Relaxed structures: RuFeAl2

In RuFeAl2 at 6 GPa, every Al atom was replaced by Si, Zn, Ga or In. Each began in the structure of RuFeAl2, and the atoms and the lattice relaxed at 6 GPa within its symmetry.

RuFeSi2 (P4/mmm), at 6 GPa, relaxed in PBE (GPAW):
{"group": "P4/mmm", "cell": {"a": 2.846, "c": 5.663}, "sites": [["Fe", "1c", 0.5, 0.5, 0], ["Ru", "1d", 0.5, 0.5, 0.5], ["Si", "2g", 0, 0, 0.237]]}

RuFeZn2 (P4/mmm), at 6 GPa, spin-polarized, relaxed in PBE (GPAW):
{"group": "P4/mmm", "cell": {"a": 3.082, "c": 5.448}, "sites": [["Fe", "1c", 0.5, 0.5, 0], ["Ru", "1d", 0.5, 0.5, 0.5], ["Zn", "2g", 0, 0, 0.2462]]}

RuFeGa2 (P4/mmm), at 6 GPa, spin-polarized, relaxed in PBE (GPAW):
{"group": "P4/mmm", "cell": {"a": 2.96, "c": 5.84}, "sites": [["Fe", "1c", 0.5, 0.5, 0], ["Ga", "2g", 0, 0, 0.2422], ["Ru", "1d", 0.5, 0.5, 0.5]]}

RuFeIn2 (P4/mmm), at 6 GPa, spin-polarized, relaxed in PBE (GPAW):
{"group": "P4/mmm", "cell": {"a": 3.207, "c": 6.168}, "sites": [["Fe", "1c", 0.5, 0.5, 0], ["In", "2g", 0, 0, 0.2476], ["Ru", "1d", 0.5, 0.5, 0.5]]}
